Crystal record: TiCu3In4 (P4/mmm)

TiCu3In4 was built from TiCu3Zn4 (P4/mmm) by replacing Zn by In.

How was it computed?
We optimised the atoms and lattice with plane-wave r2SCAN in our DFT code, keeping the symmetry. For comparison we relaxed it with the hybrid HSE06 (our DFT code) and PBEsol (our DFT code).

Computing times, on virtual CPUs of a shared AMD EPYC server
Method | k-points | One run
r2SCAN (our DFT code) | 9×9×5 | 48 s on 1 CPU
r2SCAN (GPAW) | 9×9×5 | not given
PBEsol (our DFT code) | 9×9×5 | 33 s on 1 CPU
r2SCAN (our DFT code, second run) | 9×9×5 | 32 s on 1 CPU
MS-PBEl (VASP) | 9×9×5 | not given
HSE06 (our DFT code) | 7×7×4 | 47 s on 4 CPUs
One run is the wall time to compute the 8-atom cell from scratch, at fixed geometry with those k-points, plus any analysis of its bands, orbitals and charges, which differs between methods.

HSE06 tends to make a metal's bands too wide and its moments too large, so a GGA is often nearer to measurement. The density of states is a broadened average over interpolated bands, and can be 20% or more from the value at the Fermi level itself.

Where are the atoms?
The crystal is tetragonal (P4/mmm). Its primitive cell in fractional coordinates:
a, b, c = 4.279, 4.279, 7.603 Å; α, β, γ = 90°, 90°, 90°
Ti 0 0 0
Cu 0 0 0.5
Cu 0.5 0.5 0
Cu 0.5 0.5 0.5
In 0 0.5 0.2596
In 0 0.5 0.7404
In 0.5 0 0.2596
In 0.5 0 0.7404

What is known of its stability?
At 0 K, HSE06 finds no imaginary vibration at the zone centre. In r2SCAN it is unstable against its elements.

What does the calculation predict?
Property | Method and value
Formation energy (eV/atom) | r2SCAN gives 0.026, HSE06 gives −0.006, PBEsol gives 0.036
Volume per atom (Å³) | r2SCAN gives 17.40, HSE06 gives 17.69, PBEsol gives 17.05
Bulk modulus (GPa) | PBEsol gives 100
Density of states at E_F (states/eV per atom) | r2SCAN gives 0.50, HSE06 gives 0.37, PBEsol gives 0.52
Shear modulus (GPa) | PBEsol gives 32
Debye temperature from elasticity (K) | PBEsol gives 251
Highest phonon at Γ (cm⁻¹) | HSE06 gives 234, PBEsol gives 230

It has no band gap in r2SCAN. It has none in HSE06 either. The machine-learned potential SevenNet-l3i5 has no result, as it relaxes the crystal to another structure.